Orthorhombic NiIr from first principles

NiIr was built from Ir (Fm-3m) by making a 2 + 2 superlattice of Ir and Ni (110) planes.

Structure relaxed by PBE in the program VASP. Relaxed separately: the machine-learned potential PET-OMat-S.

Computing times, on virtual CPUs of a shared server
Method | k-points | One run
PBE (VASP) | 13×9×7 | 56 s on 1 CPU
PET-OMat-S | n/a | under 1 s on 1 CPU
One run is the wall time to compute the 4-atom cell from scratch, at fixed geometry with those k-points, plus any analysis of its bands, orbitals and charges, which differs between methods.

The properties listed below are for a state with no moment on Ni. The plasma energy is the unscreened one, from the bands' slopes on the Fermi surface, which was sampled on a fine grid of its own, and not on the k-mesh. It is not the plasmon's energy, which is shifted by transitions between bands. Among metals that have been measured, Drude fits to optical data mostly come within 10% of such values for simple and noble metals. They are up to about 40% lower for transition metals and their compounds, and lower still for strongly correlated ones. The mean over directions is a root mean square. Spin-orbit coupling can matter with Ir: in tests on metals with 5d elements, it lowered the plasma energy by 5% typically and 17% at most. The product ρλ of resistivity and mean free path follows from the Fermi surface alone, which was sampled on a fine grid of its own, and not on the k-mesh. It assumes one mean free path λ for all electrons, and gives neither ρ nor λ by itself. The smaller it is, the less resistivity a thin film's or wire's surfaces add. As a guide to real films it is rough: among metals that have been measured, fits to resistivity against thickness match it for some, and are larger for most, at times tenfold. The mean over directions is a harmonic one. Spin-orbit coupling can matter with Ir: in tests on W and Pt, it raised ρλ by 10 to 25%.

The crystal is orthorhombic (Pmmn). Its primitive cell in extended XYZ format, in Å:
4
Lattice="2.687 0 0 0 3.7131 0 0 0 5.1445" pbc="T T T"
Ni 0 0 0.031
Ni 1.344 1.857 1.255
Ir 0 0 2.559
Ir 1.344 1.857 3.872

At 0 K, PET-OMat-S finds no imaginary vibration in a supercell of 64 atoms.

Property | Method and value
Formation energy (eV/atom) | PBE gives −0.003, PET-OMat-S gives −0.007
Volume per atom (Å³) | PBE gives 12.83, PET-OMat-S gives 12.79
Drude plasma energy (mean over directions), in eV | PBE gives 5.31
Resistivity times mean free path, ρλ (mean over directions), in 10⁻¹⁶ Ω m² | PBE gives 6.48

It has no band gap in PBE, and the states at the Fermi level are mainly Ni d and Ir d.